Trigonal BaZn2Si2 from first principles

This crystal was built from BaAl2Si2 (P-3m1) by replacing Al by Zn.

How was it computed?
The geometry is from PBEsol (our DFT code, 420 eV cutoff) under symmetry constraints.

Computing times, on virtual CPUs of a shared Intel Xeon server
Method | k-points | One run
PBEsol (our DFT code) | 10×10×5 | 48 s on 1 CPU
r2SCAN (our DFT code) | 10×10×5 | 65 s on 1 CPU
SCAN+rVV10 (VASP) | 10×10×5 | not given
HSE06 (our DFT code) | 8×8×4 | 81 s on 2 CPUs
HISS+SOC (our DFT code) | 8×8×4 | 2.6 min on 8 CPUs
One run is the wall time to compute the 5-atom cell from scratch, at fixed geometry with those k-points, plus any analysis of its bands, orbitals and charges, which differs between methods.

A machine-learned potential finds that this structure, once disturbed, distorts and gains at least 161 meV per atom. PBEsol: This metal's shear constants change too much with the k-mesh or smearing to give. The plasma energy is the unscreened one, from the bands' slopes on the Fermi surface, which was sampled on a fine grid of its own, and not on the k-mesh. It is not the plasmon's energy, which is shifted by transitions between bands. Among metals that have been measured, Drude fits to optical data mostly come within 10% of such values for simple and noble metals. They are up to about 40% lower for transition metals and their compounds, and lower still for strongly correlated ones. The mean over directions is a root mean square. The product ρλ of resistivity and mean free path follows from the Fermi surface alone, which was sampled on a fine grid of its own, and not on the k-mesh. It assumes one mean free path λ for all electrons, and gives neither ρ nor λ by itself. The smaller it is, the less resistivity a thin film's or wire's surfaces add. As a guide to real films it is rough: among metals that have been measured, fits to resistivity against thickness match it for some, and are larger for most, at times tenfold. The mean over directions is a harmonic one.

What does the calculation predict?
Formation energy (eV/atom): PBEsol gives −0.075
Volume per atom (Å³): PBEsol gives 22.71
Drude plasma energy (mean over directions), in eV: PBEsol gives 4.67
Resistivity times mean free path, ρλ (mean over directions), in 10⁻¹⁶ Ω m²: PBEsol gives 12.9

It has no band gap in PBEsol. It has none in HSE06 or HISS+SOC either.

What has been measured?
A sample of this composition has been made, with a cell that fits I4/mmm (quoted by Hlukhyy et al., 2012).

What is known of its stability?
At 0 K, PBEsol finds it unstable against strain.

Where are the atoms?
data_BaZn2Si2
_symmetry_space_group_name_H-M 'P-3m1'
_symmetry_Int_Tables_number 164
_cell_length_a 4.192
_cell_length_b 4.192
_cell_length_c 7.461
_cell_angle_alpha 90
_cell_angle_beta 90
_cell_angle_gamma 120
loop_
_atom_site_label
_atom_site_fract_x
_atom_site_fract_y
_atom_site_fract_z
Zn1 0.3333 0.6667 0.3607
Si1 0.6667 0.3333 0.3049
Ba1 0 0 0